Relaxed structures: Ca5MgZn2

One point defect at a time was put into Ca5MgZn2: Zn-on-Mg antisite; Zn interstitial. The perfect cell has 32 atoms. Its lattice was held, and the atoms relaxed.

Ca5MgZn2 (Fmmm), relaxed in r2SCAN:
{"group": "Fmmm", "cell": {"a": 11.572, "b": 11.572, "c": 15.06}, "sites": [["Ca", "8e", 0.25, 0.25, 0], ["Ca", "16m", 0, 0.1664, 0.1405], ["Ca", "16n", 0.1664, 0, 0.3591], ["Mg", "8f", 0.25, 0.25, 0.25], ["Zn", "8g", 0.1176, 0, 0], ["Zn", "8h", 0, 0.1179, 0.5]]}

Ca5MgZn2 (Fmmm), relaxed in PBEsol:
{"group": "Fmmm", "cell": {"a": 11.448, "b": 11.448, "c": 14.772}, "sites": [["Ca", "8e", 0.25, 0.25, 0], ["Ca", "16m", 0, 0.1655, 0.1403], ["Ca", "16n", 0.1655, 0, 0.3593], ["Mg", "8f", 0.25, 0.25, 0.25], ["Zn", "8g", 0.12, 0, 0], ["Zn", "8h", 0, 0.1203, 0.5]]}

A neutral Zn-on-Mg antisite in Ca5MgZn2 (Fmmm), 32-atom cell, relaxed in r2SCAN:
{"group": "C222", "cell": {"a": 11.572, "b": 15.06, "c": 11.572}, "sites": [["Ca", "4g", 0, 0.2443, 0], ["Ca", "4h", 0, 0.2518, 0.5], ["Ca", "8l", 0.08, 0.3925, 0.759], ["Ca", "8l", 0.085, 0.1084, 0.7493], ["Ca", "8l", 0.2405, 0.3929, 0.0806], ["Ca", "8l", 0.25, 0.1095, 0.416], ["Mg", "2a", 0, 0, 0], ["Mg", "2c", 0, 0.5, 0.5], ["Mg", "2d", 0, 0, 0.5], ["Zn", "2b", 0, 0.5, 0], ["Zn", "4k", 0.25, 0.25, 0.634], ["Zn", "4k", 0.25, 0.25, 0.8678], ["Zn", "8l", 0.1335, 0.248, 0.2483]]}

A neutral Zn-on-Mg antisite in Ca5MgZn2 (Fmmm), 32-atom cell, relaxed in PBEsol:
{"group": "C222", "cell": {"a": 11.448, "b": 14.772, "c": 11.448}, "sites": [["Ca", "4g", 0, 0.2446, 0], ["Ca", "4h", 0, 0.2513, 0.5], ["Ca", "8l", 0.0807, 0.3924, 0.7592], ["Ca", "8l", 0.0864, 0.1083, 0.7494], ["Ca", "8l", 0.24, 0.3929, 0.0815], ["Ca", "8l", 0.2497, 0.3904, 0.4149], ["Mg", "2a", 0, 0, 0], ["Mg", "2c", 0, 0.5, 0.5], ["Mg", "2d", 0, 0, 0.5], ["Zn", "2b", 0, 0.5, 0], ["Zn", "4k", 0.25, 0.25, 0.6316], ["Zn", "4k", 0.25, 0.25, 0.8702], ["Zn", "8l", 0.1311, 0.2477, 0.2482]]}

A neutral Zn interstitial in Ca5MgZn2 (Fmmm), 32-atom cell, relaxed in r2SCAN:
33
Lattice="-4.0913 4.0913 7.5301 4.0913 -4.0913 7.5301 8.1825 8.1825 0" pbc="T T T"
Ca 4.081 4.028 0.075
Ca 2.666 1.317 2.059
Ca 5.455 6.82 2.097
Mg 4.017 4.016 3.717
Mg 8.256 7.96 3.844
Zn 9.41 5.319 4.922
Ca 3.164 -0.928 5.286
Ca 1.365 2.712 5.393
Ca 6.553 5.401 5.435
Ca 2.703 6.795 5.428
Ca 5.444 9.535 5.41
Ca 5.604 1.513 5.495
Zn -0.964 3.127 7.426
Ca 12.144 4.185 7.393
Zn 9.083 4.991 7.431
Ca 8.276 8.053 7.393
Zn 0.95 5.042 7.532
Zn 5.035 7.219 7.526
Zn 3.128 9.126 7.526
Zn 5.085 -0.907 7.62
Zn 3.184 0.993 7.62
Zn 7.231 3.139 7.57
Ca 4.028 4.081 7.605
Ca 5.518 9.609 9.472
Ca 1.317 2.666 9.589
Ca 6.82 5.455 9.628
Ca 2.694 -1.397 9.707
Ca 5.474 1.383 9.661
Ca 2.782 6.873 9.688
Mg 4.016 4.017 11.247
Mg 7.96 8.256 11.374
Ca 2.712 1.365 12.923
Ca 5.401 6.553 12.965

A neutral Zn interstitial in Ca5MgZn2 (Fmmm), 32-atom cell, relaxed in PBEsol:
33
Lattice="-4.0476 4.0476 7.3859 4.0476 -4.0476 7.3859 8.0953 8.0953 0" pbc="T T T"
Ca 4.043 3.98 0.079
Ca 2.645 1.291 2.017
Ca 5.394 6.75 2.064
Mg 3.972 3.972 3.646
Mg 8.163 7.877 3.761
Zn 9.304 5.256 4.808
Ca 3.131 -0.916 5.176
Ca 1.341 2.685 5.284
Ca 6.483 5.33 5.343
Ca 2.685 6.733 5.327
Ca 5.379 9.427 5.301
Ca 5.542 1.494 5.392
Zn -0.964 3.083 7.269
Ca 12.022 4.136 7.252
Zn 9.003 4.955 7.314
Ca 8.183 7.974 7.252
Zn 7.138 3.091 7.444
Zn 0.957 5.005 7.389
Zn 4.998 7.126 7.384
Zn 3.078 9.046 7.384
Zn 5.048 -0.91 7.468
Zn 3.138 1.001 7.468
Ca 3.98 4.043 7.465
Ca 5.465 9.513 9.266
Ca 1.291 2.645 9.403
Ca 2.668 -1.379 9.513
Ca 5.404 1.357 9.483
Ca 6.75 5.394 9.45
Ca 2.773 6.82 9.514
Mg 3.972 3.972 11.032
Mg 7.877 8.163 11.147
Ca 2.685 1.341 12.67
Ca 5.33 6.483 12.728
